Relaxed structures: LiMgPtSn

In LiMgPtSn, every Mg atom was replaced by Zn or Ag. Each began in the structure of LiMgPtSn, and the atoms and the lattice relaxed within its symmetry.

LiMgPtSn (F-43m), relaxed in PBEsol (VASP):
{"group": "F-43m", "cell": {"a": 6.415}, "sites": [["Li", "4c", 0.25, 0.25, 0.25], ["Mg", "4b", 0, 0, 0.5], ["Pt", "4d", 0.25, 0.25, 0.75], ["Sn", "4a", 0, 0, 0]]}

LiMgPtSn (F-43m), relaxed in LDA (GPAW):
{"group": "F-43m", "cell": {"a": 6.352}, "sites": [["Li", "4c", 0.25, 0.25, 0.25], ["Mg", "4b", 0, 0, 0.5], ["Pt", "4d", 0.25, 0.25, 0.75], ["Sn", "4a", 0, 0, 0]]}

LiZnPtSn (F-43m), relaxed in LDA (GPAW):
{"group": "F-43m", "cell": {"a": 6.234}, "sites": [["Li", "4c", 0.25, 0.25, 0.25], ["Pt", "4d", 0.25, 0.25, 0.75], ["Sn", "4a", 0, 0, 0], ["Zn", "4b", 0, 0, 0.5]]}

LiZnPtSn (F-43m), relaxed in r2SCAN (GPAW):
{"group": "F-43m", "cell": {"a": 6.333}, "sites": [["Li", "4c", 0.25, 0.25, 0.25], ["Pt", "4d", 0.25, 0.25, 0.75], ["Sn", "4a", 0, 0, 0], ["Zn", "4b", 0, 0, 0.5]]}

LiAgPtSn (F-43m), relaxed in LDA (GPAW):
{"group": "F-43m", "cell": {"a": 6.331}, "sites": [["Ag", "4b", 0, 0, 0.5], ["Li", "4c", 0.25, 0.25, 0.25], ["Pt", "4d", 0.25, 0.25, 0.75], ["Sn", "4a", 0, 0, 0]]}

LiAgPtSn (F-43m), relaxed in r2SCAN (GPAW):
{"group": "F-43m", "cell": {"a": 6.453}, "sites": [["Ag", "4b", 0, 0, 0.5], ["Li", "4c", 0.25, 0.25, 0.25], ["Pt", "4d", 0.25, 0.25, 0.75], ["Sn", "4a", 0, 0, 0]]}

LiAgPtSn (F-43m), held on the lattice of LiMgPtSn, relaxed in PBEsol (VASP):
{"group": "F-43m", "cell": {"a": 6.415}, "sites": [["Ag", "4b", 0, 0, 0.5], ["Li", "4c", 0.25, 0.25, 0.25], ["Pt", "4d", 0.25, 0.25, 0.75], ["Sn", "4a", 0, 0, 0]]}

LiAgPtSn (F-43m), held on the lattice of LiMgPtSn, relaxed in LDA (GPAW):
{"group": "F-43m", "cell": {"a": 6.353}, "sites": [["Ag", "4b", 0, 0, 0.5], ["Li", "4c", 0.25, 0.25, 0.25], ["Pt", "4d", 0.25, 0.25, 0.75], ["Sn", "4a", 0, 0, 0]]}

LiAgPtSn (F-43m), held on the lattice of LiMgPtSn, relaxed in r2SCAN (GPAW):
{"group": "F-43m", "cell": {"a": 6.448}, "sites": [["Ag", "4b", 0, 0, 0.5], ["Li", "4c", 0.25, 0.25, 0.25], ["Pt", "4d", 0.25, 0.25, 0.75], ["Sn", "4a", 0, 0, 0]]}
